Relaxed structures: In2AlN2P

In In2AlN2P, every P atom was replaced by As or Sb. Each began in the structure of In2AlN2P, and the atoms and the lattice relaxed within its symmetry.

In2AlN2P (P3m1), relaxed in r2SCAN+SOC (our DFT code):
{"group": "P3m1", "cell": {"a": 3.612, "c": 17.871}, "sites": [["Al", "1a", 0, 0, 0.343], ["Al", "1b", "1/3", "2/3", 0.8475], ["In", "1a", 0, 0, 0.6986], ["In", "1a", 0, 0, 0.9885], ["In", "1b", "1/3", "2/3", 0.148], ["In", "1b", "1/3", "2/3", 0.4862], ["N", "1a", 0, 0, 0.1093], ["N", "1a", 0, 0, 0.4484], ["N", "1a", 0, 0, 0.8204], ["N", "1b", "1/3", "2/3", 0.951], ["P", "1b", "1/3", "2/3", 0.2906], ["P", "1b", "1/3", "2/3", 0.6287]]}

In2AlN2P (P3m1), relaxed in HISS (our DFT code):
{"group": "P3m1", "cell": {"a": 3.587, "c": 17.673}, "sites": [["Al", "1a", 0, 0, 0.3435], ["Al", "1b", "1/3", "2/3", 0.8473], ["In", "1a", 0, 0, 0.6978], ["In", "1a", 0, 0, 0.9879], ["In", "1b", "1/3", "2/3", 0.1473], ["In", "1b", "1/3", "2/3", 0.4873], ["N", "1a", 0, 0, 0.1088], ["N", "1a", 0, 0, 0.4493], ["N", "1a", 0, 0, 0.8198], ["N", "1b", "1/3", "2/3", 0.9515], ["P", "1b", "1/3", "2/3", 0.2902], ["P", "1b", "1/3", "2/3", 0.6293]]}

In2AlN2P (P3m1), relaxed in AM05 (SIESTA):
{"group": "P3m1", "cell": {"a": 3.625, "c": 17.961}, "sites": [["Al", "1a", 0, 0, 0.3427], ["Al", "1b", "1/3", "2/3", 0.8468], ["In", "1a", 0, 0, 0.699], ["In", "1a", 0, 0, 0.9884], ["In", "1b", "1/3", "2/3", 0.1482], ["In", "1b", "1/3", "2/3", 0.486], ["N", "1a", 0, 0, 0.1095], ["N", "1a", 0, 0, 0.4489], ["N", "1a", 0, 0, 0.8206], ["N", "1b", "1/3", "2/3", 0.9512], ["P", "1b", "1/3", "2/3", 0.2903], ["P", "1b", "1/3", "2/3", 0.6286]]}

In2AlN2As (P3m1), relaxed in r2SCAN+SOC (our DFT code):
{"group": "P3m1", "cell": {"a": 3.649, "c": 18.191}, "sites": [["Al", "1a", 0, 0, 0.3445], ["Al", "1b", "1/3", "2/3", 0.8503], ["As", "1b", "1/3", "2/3", 0.2875], ["As", "1b", "1/3", "2/3", 0.6289], ["In", "1a", 0, 0, 0.7046], ["In", "1a", 0, 0, 0.9875], ["In", "1b", "1/3", "2/3", 0.1428], ["In", "1b", "1/3", "2/3", 0.4834], ["N", "1a", 0, 0, 0.1064], ["N", "1a", 0, 0, 0.4481], ["N", "1a", 0, 0, 0.824], ["N", "1b", "1/3", "2/3", 0.9519]]}

In2AlN2As (P3m1), relaxed in HISS (our DFT code):
{"group": "P3m1", "cell": {"a": 3.622, "c": 18.007}, "sites": [["Al", "1a", 0, 0, 0.3444], ["Al", "1b", "1/3", "2/3", 0.8505], ["As", "1b", "1/3", "2/3", 0.2873], ["As", "1b", "1/3", "2/3", 0.6291], ["In", "1a", 0, 0, 0.7043], ["In", "1a", 0, 0, 0.9874], ["In", "1b", "1/3", "2/3", 0.1428], ["In", "1b", "1/3", "2/3", 0.4834], ["N", "1a", 0, 0, 0.1062], ["N", "1a", 0, 0, 0.4486], ["N", "1a", 0, 0, 0.8235], ["N", "1b", "1/3", "2/3", 0.9525]]}

In2AlN2As (P3m1), relaxed in AM05 (SIESTA):
{"group": "P3m1", "cell": {"a": 3.662, "c": 18.326}, "sites": [["Al", "1a", 0, 0, 0.3448], ["Al", "1b", "1/3", "2/3", 0.8497], ["As", "1b", "1/3", "2/3", 0.2869], ["As", "1b", "1/3", "2/3", 0.629], ["In", "1a", 0, 0, 0.7055], ["In", "1a", 0, 0, 0.987], ["In", "1b", "1/3", "2/3", 0.1422], ["In", "1b", "1/3", "2/3", 0.4835], ["N", "1a", 0, 0, 0.1062], ["N", "1a", 0, 0, 0.4487], ["N", "1a", 0, 0, 0.8246], ["N", "1b", "1/3", "2/3", 0.952]]}

In2AlN2Sb (P3m1), unstable to distortion according to a learned potential, relaxed in r2SCAN+SOC (our DFT code):
{"group": "P3m1", "cell": {"a": 3.484, "c": 21.806}, "sites": [["Al", "1a", 0, 0, 0.3383], ["Al", "1b", "1/3", "2/3", 0.8794], ["In", "1a", 0, 0, 0.7543], ["In", "1a", 0, 0, 0.9957], ["In", "1b", "1/3", "2/3", 0.1289], ["In", "1b", "1/3", "2/3", 0.4632], ["N", "1a", 0, 0, 0.0982], ["N", "1a", 0, 0, 0.4206], ["N", "1a", 0, 0, 0.8603], ["N", "1b", "1/3", "2/3", 0.9666], ["Sb", "1b", "1/3", "2/3", 0.2631], ["Sb", "1b", "1/3", "2/3", 0.5915]]}

In2AlN2Sb (P3m1), unstable to distortion according to a learned potential, relaxed in HISS (our DFT code):
{"group": "P3m1", "cell": {"a": 3.458, "c": 21.607}, "sites": [["Al", "1a", 0, 0, 0.3385], ["Al", "1b", "1/3", "2/3", 0.8797], ["In", "1a", 0, 0, 0.7542], ["In", "1a", 0, 0, 0.9953], ["In", "1b", "1/3", "2/3", 0.1279], ["In", "1b", "1/3", "2/3", 0.4632], ["N", "1a", 0, 0, 0.0982], ["N", "1a", 0, 0, 0.4209], ["N", "1a", 0, 0, 0.8604], ["N", "1b", "1/3", "2/3", 0.9675], ["Sb", "1b", "1/3", "2/3", 0.2626], ["Sb", "1b", "1/3", "2/3", 0.5916]]}

In2AlN2Sb (P3m1), unstable to distortion according to a learned potential, relaxed in AM05 (SIESTA):
{"group": "P3m1", "cell": {"a": 3.488, "c": 21.684}, "sites": [["Al", "1a", 0, 0, 0.3414], ["Al", "1b", "1/3", "2/3", 0.8751], ["In", "1a", 0, 0, 0.7487], ["In", "1a", 0, 0, 0.9932], ["In", "1b", "1/3", "2/3", 0.1288], ["In", "1b", "1/3", "2/3", 0.4678], ["N", "1a", 0, 0, 0.0972], ["N", "1a", 0, 0, 0.4252], ["N", "1a", 0, 0, 0.8566], ["N", "1b", "1/3", "2/3", 0.9638], ["Sb", "1b", "1/3", "2/3", 0.2642], ["Sb", "1b", "1/3", "2/3", 0.598]]}

In2AlN2As (P3m1), held on the lattice of In2AlN2P, relaxed in r2SCAN+SOC (our DFT code):
{"group": "P3m1", "cell": {"a": 3.612, "c": 17.871}, "sites": [["Al", "1a", 0, 0, 0.3442], ["Al", "1b", "1/3", "2/3", 0.8498], ["As", "1b", "1/3", "2/3", 0.2872], ["As", "1b", "1/3", "2/3", 0.6283], ["In", "1a", 0, 0, 0.7045], ["In", "1a", 0, 0, 0.9872], ["In", "1b", "1/3", "2/3", 0.1427], ["In", "1b", "1/3", "2/3", 0.4833], ["N", "1a", 0, 0, 0.1069], ["N", "1a", 0, 0, 0.4487], ["N", "1a", 0, 0, 0.8247], ["N", "1b", "1/3", "2/3", 0.9524]]}

In2AlN2As (P3m1), held on the lattice of In2AlN2P, relaxed in HISS (our DFT code):
{"group": "P3m1", "cell": {"a": 3.588, "c": 17.674}, "sites": [["Al", "1a", 0, 0, 0.3443], ["Al", "1b", "1/3", "2/3", 0.8499], ["As", "1b", "1/3", "2/3", 0.287], ["As", "1b", "1/3", "2/3", 0.6287], ["In", "1a", 0, 0, 0.704], ["In", "1a", 0, 0, 0.9869], ["In", "1b", "1/3", "2/3", 0.1425], ["In", "1b", "1/3", "2/3", 0.4835], ["N", "1a", 0, 0, 0.1067], ["N", "1a", 0, 0, 0.4494], ["N", "1a", 0, 0, 0.8241], ["N", "1b", "1/3", "2/3", 0.953]]}

In2AlN2As (P3m1), held on the lattice of In2AlN2P, relaxed in AM05 (SIESTA):
{"group": "P3m1", "cell": {"a": 3.625, "c": 17.961}, "sites": [["Al", "1a", 0, 0, 0.3446], ["Al", "1b", "1/3", "2/3", 0.849], ["As", "1b", "1/3", "2/3", 0.2866], ["As", "1b", "1/3", "2/3", 0.6284], ["In", "1a", 0, 0, 0.7052], ["In", "1a", 0, 0, 0.9867], ["In", "1b", "1/3", "2/3", 0.142], ["In", "1b", "1/3", "2/3", 0.4834], ["N", "1a", 0, 0, 0.1068], ["N", "1a", 0, 0, 0.4495], ["N", "1a", 0, 0, 0.8253], ["N", "1b", "1/3", "2/3", 0.9525]]}
